Pt2MnSe3 (P-3m1)

Pt2MnSe3 was derived from Pt2HgSe3 (P-3m1) by replacing Hg by Mn.

Method
Structure relaxed by LDA in the program VASP. Also run on that structure: r2SCAN (our DFT code). Relaxed separately: the machine-learned potential PET-OMat-S and PBEsol (our DFT code).

Computing times, on virtual CPUs of a shared Intel Xeon (Granite Rapids) server
Method | k-points | One run
LDA (VASP) | 5×5×6 | not given
PBEsol (our DFT code) | 5×5×6 | 3.9 min on 1 CPU
r2SCAN (our DFT code) | 5×5×6 | 2.3 min on 4 CPUs
PET-OMat-S | n/a | under 1 s on 1 CPU
One run is the wall time to compute the 12-atom cell from scratch, at fixed geometry with those k-points, plus any analysis of its bands, orbitals and charges, which differs between methods.

A machine-learned potential finds that this structure, once disturbed, distorts and gains at least 12 meV per atom. The density of states is a broadened average over interpolated bands, and can be 20% or more from the value at the Fermi level itself. The formation energy's elemental references include antiferromagnetic fcc Mn. Bulk Pt2MnSe3 was computed with parallel spins. At its relaxed geometry under LDA, one antiparallel start ends within 15 meV per magnetic atom, so the true order is left open.

Structure
The crystal is trigonal (P-3m1). Its primitive cell in extended XYZ format, in Å:
12
Lattice="3.752 6.4987 0 -7.504 0 0 0 0 4.5544" pbc="T T T"
Se -3.752 4.205 3.325
Se -1.986 1.147 3.325
Se -5.518 1.147 3.325
Se 0 2.294 1.229
Se -1.766 5.352 1.229
Se 1.766 5.352 1.229
Pt 0 0 0
Pt 1.876 3.249 0
Pt -1.876 3.249 0
Pt -3.752 0 0
Mn 0 4.332 2.919
Mn -3.752 2.166 1.635

Properties
Method | Formation energy (eV/atom) | Spin moment per atom (μB) | Volume per atom (Å³) | Density of states within 0.4 eV of E_F (states/eV per atom)
LDA | −0.148 | 0.73 | 18.51 | 0.35
PET-OMat-S | −0.283 | n/a | 20.31 | n/a
r2SCAN | n/a | 0.76 | n/a | 0.27
PBEsol | −0.231 | 0.76 | 19.08 | 0.32

It has no band gap in LDA, and the states at the Fermi level are mainly Mn d and Pt d.

Stability
At 0 K, PET-OMat-S finds almost no stiffness against one strain.